Relaxed structures: HfPtSi

Films of HfPtSi with (001) faces were cut to different thicknesses. Each has the bulk's composition, and bare surfaces. The in-plane lattice was held at the bulk's, and all atoms relaxed.

The (001) surface of HfPtSi (Pnma), 7.5 Å film, relaxed in PBEsol:
12
Lattice="6.5234 0 0 0 3.871 0 0 0 19.4066" pbc="T T F"
Si 5.151 0.968 6.746
Hf 3.044 2.903 6.661
Pt 1.045 0.968 7.364
Pt 5.488 2.903 8.309
Si 1.438 2.903 8.799
Hf 3.404 0.968 9.102
Hf 0.142 0.968 10.305
Si 4.7 2.903 10.608
Pt 2.226 2.903 11.097
Pt 4.307 0.968 12.043
Si 1.889 0.968 12.661
Hf 6.306 2.903 12.746

The (001) surface of HfPtSi (Pnma), 11.2 Å film, relaxed in PBEsol:
18
Lattice="6.5234 0 0 0 3.871 0 0 0 23.1562" pbc="T T F"
Si 5.163 0.968 6.743
Hf 3.081 2.903 6.654
Pt 1.063 0.968 7.387
Pt 5.519 2.903 8.301
Si 1.48 2.903 8.782
Hf 3.466 0.968 9.141
Hf 0.141 0.968 10.283
Si 4.821 2.903 10.644
Pt 2.326 2.903 11.082
Pt 4.197 0.968 12.075
Si 1.702 0.968 12.513
Hf 6.383 2.903 12.873
Hf 3.057 2.903 14.015
Si 5.044 0.968 14.374
Pt 1.005 0.968 14.855
Pt 5.461 2.903 15.769
Si 1.36 2.903 16.413
Hf 3.442 0.968 16.503

The (001) surface of HfPtSi (Pnma), 15.0 Å film, relaxed in PBEsol:
24
Lattice="6.5234 0 0 0 3.871 0 0 0 26.9057" pbc="T T F"
Hf 3.052 2.903 6.633
Si 5.162 0.968 6.732
Pt 1.055 0.968 7.367
Pt 5.494 2.903 8.311
Si 1.465 2.903 8.77
Hf 3.447 0.968 9.134
Hf 0.13 0.968 10.271
Si 4.803 2.903 10.642
Pt 2.302 2.903 11.074
Pt 4.195 0.968 12.053
Si 1.696 0.968 12.5
Hf 6.34 2.903 12.904
Hf 3.078 2.903 14.002
Si 4.958 0.968 14.406
Pt 0.933 0.968 14.853
Pt 5.564 2.903 15.832
Si 1.541 2.903 16.264
Hf 3.392 0.968 16.634
Hf 0.185 0.968 17.772
Si 4.727 2.903 18.135
Pt 2.232 2.903 18.595
Pt 4.316 0.968 19.539
Si 1.9 0.968 20.173
Hf 6.313 2.903 20.273

The (001) surface of HfPtSi (Pnma), 18.7 Å film, relaxed in PBEsol:
30
Lattice="6.5234 0 0 0 3.871 0 0 0 30.6553" pbc="T T F"
Hf 3.073 2.903 6.632
Si 5.19 0.968 6.733
Pt 1.081 0.968 7.366
Pt 5.521 2.903 8.31
Si 1.489 2.903 8.77
Hf 3.475 0.968 9.13
Hf 0.154 0.968 10.274
Si 4.825 2.903 10.643
Pt 2.326 2.903 11.07
Pt 4.211 0.968 12.054
Si 1.711 0.968 12.5
Hf 6.362 2.903 12.901
Hf 3.092 2.903 14.002
Si 4.969 0.968 14.402
Pt 0.951 0.968 14.848
Pt 5.572 2.903 15.807
Si 1.554 2.903 16.253
Hf 3.431 0.968 16.654
Hf 0.162 0.968 17.754
Si 4.813 2.903 18.155
Pt 2.313 2.903 18.601
Pt 4.198 0.968 19.585
Si 1.698 0.968 20.013
Hf 6.37 2.903 20.382
Hf 3.049 2.903 21.525
Si 5.035 0.968 21.885
Pt 1.002 0.968 22.346
Pt 5.443 2.903 23.289
Si 1.334 2.903 23.923
Hf 3.45 0.968 24.023
